Relaxed structures: NiMoO4

In NiMoO4, one Ni atom in 4 was replaced by Mn, Sn or Pb. All runs used one cell of 24 atoms, in which the atoms and the lattice relaxed.

Mn substituting for Ni in NiMoO4 (P2/c), 1 in 4, spin-polarized, not the ground state, relaxed in r2SCAN:
24
Lattice="-4.5608 0 -4.8922 4.6676 0 -4.8712 4.6142 -5.6775 0.0105" pbc="T T T"
Ni 0.093 -0.914 -8.569
Mo 2.401 -3.891 -8.538
O 5.818 -5.015 -7.81
O 1.366 -2.209 -7.646
O 3.391 -3.439 -7.009
O -1.035 -0.71 -6.895
Mn 4.681 -4.699 -6.092
Mo 2.357 -1.781 -6.101
O -3.441 -0.691 -5.36
O 1.169 -0.71 -5.309
O 1.353 -3.466 -5.213
O 5.971 -3.439 -5.175
O -1.232 -2.209 -4.558
O 3.382 -2.234 -4.563
O 3.544 -5.015 -4.374
O 8.161 -4.98 -4.416
Mo 2.347 -3.885 -3.656
Ni 0.041 -0.914 -3.635
O 5.762 -4.98 -2.875
O 1.312 -2.234 -2.75
O 3.341 -3.466 -2.099
O -1.093 -0.691 -1.973
Ni 4.628 -4.773 -1.21
Mo 2.337 -1.781 -1.212

Mn substituting for Ni in NiMoO4 (P2/c), 1 in 4, spin-polarized, not the ground state, relaxed in PBEsol:
24
Lattice="-4.4931 0 -4.9002 4.5449 0 -4.8293 4.519 -5.5954 0.0354" pbc="T T T"
Mo 2.305 -3.807 -8.496
Ni 0.043 -0.859 -8.523
O 5.612 -4.897 -7.646
O 1.288 -2.181 -7.634
O 3.339 -3.449 -6.907
O -1.027 -0.669 -6.856
Mo 2.286 -1.802 -6.074
Mn 4.551 -4.716 -6.046
O -3.421 -0.686 -5.331
O 1.092 -0.669 -5.306
O 1.267 -3.431 -5.2
O 5.763 -3.449 -5.184
O -1.223 -2.181 -4.528
O 3.299 -2.173 -4.483
O 3.491 -4.897 -4.445
O 7.994 -4.919 -4.361
Mo 2.279 -3.75 -3.631
Ni 0.022 -0.859 -3.639
O 5.602 -4.919 -2.83
O 1.259 -2.173 -2.779
O 3.291 -3.431 -2.062
O -1.059 -0.686 -2.002
Ni 4.525 -4.742 -1.181
Mo 2.272 -1.802 -1.188

Mn substituting for Ni in NiMoO4 (P2/c), 1 in 4, spin-polarized, not the ground state, relaxed in r2SCANh:
24
Lattice="-4.5732 0 -4.8777 4.6817 0 -4.858 4.6275 -5.6833 0.0099" pbc="T T T"
Mo 2.409 -3.899 -8.514
Ni 0.095 -0.929 -8.547
O 5.847 -5.019 -7.801
O 1.376 -2.213 -7.614
O 3.388 -3.428 -7.003
O -1.047 -0.722 -6.874
Mn 4.695 -4.682 -6.075
Mo 2.364 -1.778 -6.082
O -3.44 -0.696 -5.355
O 1.183 -0.722 -5.295
O 1.367 -3.468 -5.19
O 6.002 -3.428 -5.147
O -1.241 -2.213 -4.556
O 3.387 -2.245 -4.561
O 8.177 -4.979 -4.395
O 3.544 -5.019 -4.349
Mo 2.354 -3.898 -3.646
Ni 0.041 -0.929 -3.623
O 5.787 -4.979 -2.877
O 1.322 -2.245 -2.731
O 3.342 -3.468 -2.102
O -1.106 -0.696 -1.957
Ni 4.641 -4.765 -1.207
Mo 2.345 -1.778 -1.209

Mn substituting for Ni in NiMoO4 (P2/c), 1 in 4, spin-polarized, not the ground state, relaxed in HSE06:
24
Lattice="-4.6039 0 -4.8858 4.703 0 -4.8567 4.6534 -5.7108 0.0146" pbc="T T T"
Ni 0.088 -0.946 -8.552
Mo 2.413 -3.911 -8.517
O 5.88 -5.031 -7.813
O 1.387 -2.224 -7.61
O 3.387 -3.438 -7.014
O -1.069 -0.743 -6.874
Mn 4.715 -4.686 -6.075
Mo 2.372 -1.792 -6.083
O -3.456 -0.712 -5.373
O 1.193 -0.743 -5.304
O 1.383 -3.485 -5.186
O 6.044 -3.438 -5.135
O 3.392 -2.261 -4.567
O -1.263 -2.224 -4.568
O 8.209 -4.988 -4.379
O 3.551 -5.031 -4.337
Mo 2.364 -3.917 -3.646
Ni 0.036 -0.946 -3.626
O 5.825 -4.988 -2.884
O 1.336 -2.261 -2.725
O 3.345 -3.485 -2.106
O -1.123 -0.712 -1.949
Ni 4.666 -4.776 -1.203
Mo 2.355 -1.792 -1.209

Sn substituting for Ni in NiMoO4 (P2/c), 1 in 4, spin-polarized, not the ground state, relaxed in r2SCAN:
24
Lattice="-4.6228 0 -4.9923 4.6406 0 -4.889 4.6317 -5.6633 0.0517" pbc="T T T"
Ni 0.032 -0.901 -8.7
Mo 2.331 -3.866 -8.62
O 5.742 -5.024 -7.821
O 1.349 -2.224 -7.7
O 3.38 -3.445 -7.026
O -1.075 -0.682 -6.997
Mo 2.322 -1.803 -6.151
Sn 4.643 -4.738 -6.124
O -3.505 -0.688 -5.485
O 1.098 -0.682 -5.355
O 1.303 -3.448 -5.24
O 5.906 -3.445 -5.223
O -1.327 -2.224 -4.652
O 3.363 -2.228 -4.6
O 3.544 -5.024 -4.428
O 8.172 -4.97 -4.37
Mo 2.323 -3.779 -3.68
Ni -0.01 -0.901 -3.651
O 5.736 -4.97 -2.886
O 1.282 -2.228 -2.76
O 3.342 -3.448 -2.119
O -1.114 -0.688 -1.978
Ni 4.634 -4.755 -1.183
Mo 2.323 -1.803 -1.208

Sn substituting for Ni in NiMoO4 (P2/c), 1 in 4, spin-polarized, not the ground state, relaxed in PBEsol:
24
Lattice="-4.5828 0 -4.9859 4.5891 0 -4.8722 4.586 -5.6268 0.0569" pbc="T T T"
Ni 0.028 -0.884 -8.705
Mo 2.298 -3.812 -8.597
O 5.688 -4.972 -7.814
O 1.308 -2.181 -7.707
O 3.351 -3.42 -7.005
O -1.059 -0.69 -7.014
Sn 4.59 -4.733 -6.104
Mo 2.274 -1.822 -6.127
O -3.481 -0.705 -5.476
O 1.286 -3.457 -5.265
O 1.067 -0.69 -5.309
O 5.829 -3.42 -5.204
O -1.3 -2.181 -4.615
O 3.336 -2.202 -4.544
O 3.492 -4.972 -4.395
O 8.079 -4.915 -4.371
Mo 2.295 -3.722 -3.668
Ni -0.02 -0.884 -3.618
O 5.683 -4.915 -2.852
O 1.254 -2.202 -2.793
O 3.305 -3.457 -2.072
O -1.1 -0.705 -1.974
Ni 4.587 -4.76 -1.175
Mo 2.317 -1.822 -1.209

Pb substituting for Ni in NiMoO4 (P2/c), 1 in 4, spin-polarized, not the ground state, relaxed in r2SCAN:
24
Lattice="-4.7794 0 -5.1163 4.7052 0 -4.9237 4.7423 -5.7466 0.0963" pbc="T T T"
Ni -0.057 -0.963 -8.93
Mo 2.306 -3.89 -8.737
O 1.236 -2.133 -7.765
O 3.296 -3.31 -7.309
O -1.247 -0.862 -7.311
Pb 4.696 -4.659 -6.179
Mo 2.246 -1.836 -6.228
O -3.606 -0.712 -5.688
O 1.392 -3.573 -5.397
O 1.154 -0.862 -5.239
O 6.096 -3.31 -5.048
O -1.329 -2.133 -4.785
O 3.407 -2.378 -4.692
O 8.267 -4.973 -4.408
O 3.576 -5.117 -4.139
Mo 2.343 -3.885 -3.717
Ni -0.035 -0.963 -3.62
O 1.111 -5.117 -3.294
O 5.905 -4.973 -2.833
O 1.28 -2.378 -2.742
O 3.295 -3.573 -2.037
O -1.192 -0.712 -1.938
Ni 4.733 -4.815 -1.159
Mo 2.44 -1.836 -1.206

Pb substituting for Ni in NiMoO4 (P2/c), 1 in 4, spin-polarized, not the ground state, relaxed in PBEsol:
24
Lattice="-4.7427 0 -5.1113 4.6486 0 -4.8997 4.6956 -5.7007 0.1058" pbc="T T T"
Ni -0.071 -0.928 -8.9
Mo 2.265 -3.837 -8.707
O 1.212 -2.108 -7.771
O 3.258 -3.284 -7.261
O -1.234 -0.866 -7.311
Pb 4.637 -4.654 -6.151
Mo 2.215 -1.834 -6.208
O -3.603 -0.694 -5.668
O 1.362 -3.553 -5.39
O 1.116 -0.866 -5.203
O 6.015 -3.284 -5.041
O 3.375 -2.352 -4.663
O -1.329 -2.108 -4.743
O 8.19 -4.931 -4.392
O 3.546 -5.085 -4.116
Mo 2.313 -3.835 -3.701
Ni -0.046 -0.928 -3.614
O 1.08 -5.085 -3.286
O 5.827 -4.931 -2.799
O 1.251 -2.352 -2.74
O 3.263 -3.553 -2.013
O -1.164 -0.694 -1.947
Mo 2.41 -1.834 -1.194
Ni 4.684 -4.814 -1.146

Pb substituting for Ni in NiMoO4 (P2/c), 1 in 4, spin-polarized, not the ground state, relaxed in r2SCANh:
24
Lattice="-4.779 0 -5.0976 4.7133 0 -4.9136 4.7461 -5.7459 0.092" pbc="T T T"
Ni -0.05 -0.979 -8.908
Mo 2.316 -3.891 -8.714
O 1.247 -2.136 -7.733
O 3.302 -3.307 -7.297
O -1.251 -0.863 -7.284
Pb 4.705 -4.646 -6.165
Mo 2.253 -1.833 -6.209
O -3.595 -0.719 -5.678
O 1.403 -3.567 -5.378
O 1.169 -0.863 -5.23
O 6.108 -3.307 -5.033
O -1.329 -2.136 -4.781
O 3.41 -2.384 -4.685
O 8.269 -4.967 -4.395
O 3.576 -5.109 -4.126
Mo 2.348 -3.891 -3.708
Ni -0.032 -0.979 -3.606
O 1.121 -5.109 -3.29
O 5.92 -4.967 -2.837
O 1.287 -2.384 -2.732
O 3.294 -3.567 -2.038
O -1.201 -0.719 -1.922
Ni 4.738 -4.797 -1.159
Mo 2.444 -1.833 -1.208

Pb substituting for Ni in NiMoO4 (P2/c), 1 in 4, spin-polarized, not the ground state, relaxed in HSE06:
24
Lattice="-4.797 0 -5.0807 4.7437 0 -4.9092 4.7703 -5.7927 0.0857" pbc="T T T"
Ni -0.027 -1.009 -8.879
Mo 2.339 -3.903 -8.698
O 1.283 -2.157 -7.715
O 3.325 -3.333 -7.276
O -1.256 -0.89 -7.257
O 3.531 -0.739 -6.817
Pb 4.737 -4.688 -6.158
Mo 2.286 -1.853 -6.189
O -3.598 -0.739 -5.67
O 1.427 -3.591 -5.36
O 1.19 -0.89 -5.23
O 6.149 -3.333 -5.04
O -1.35 -2.157 -4.773
O 3.427 -2.408 -4.677
O 8.306 -4.973 -4.389
O 3.589 -5.139 -4.119
Mo 2.365 -3.931 -3.703
Ni -0.039 -1.009 -3.608
O 1.142 -5.139 -3.287
O 5.965 -4.973 -2.847
O 1.303 -2.408 -2.73
O 3.304 -3.591 -2.047
Ni 4.764 -4.809 -1.163
Mo 2.444 -1.853 -1.217
